Relaxed structures: LiSmCu2P2

In LiSmCu2P2, every Cu atom was replaced by Pd, Ag or Au. Each began in the structure of LiSmCu2P2, and the atoms and the lattice relaxed within its symmetry.

LiSmCu2P2 (P-3m1), spin-polarized, relaxed in PBEsol (VASP):
{"group": "P-3m1", "cell": {"a": 3.963, "c": 6.608}, "sites": [["Cu", "2d", "1/3", "2/3", 0.1544], ["Li", "1a", 0, 0, 0], ["P", "2d", "1/3", "2/3", 0.7702], ["Sm", "1b", 0, 0, 0.5]]}

LiSmPd2P2 (P-3m1), held on the lattice of LiSmCu2P2, spin-polarized, relaxed in PBEsol (VASP):
{"group": "P-3m1", "cell": {"a": 3.963, "c": 6.609}, "sites": [["Li", "1a", 0, 0, 0], ["P", "2d", "1/3", "2/3", 0.764], ["Pd", "2d", "1/3", "2/3", 0.1527], ["Sm", "1b", 0, 0, 0.5]]}
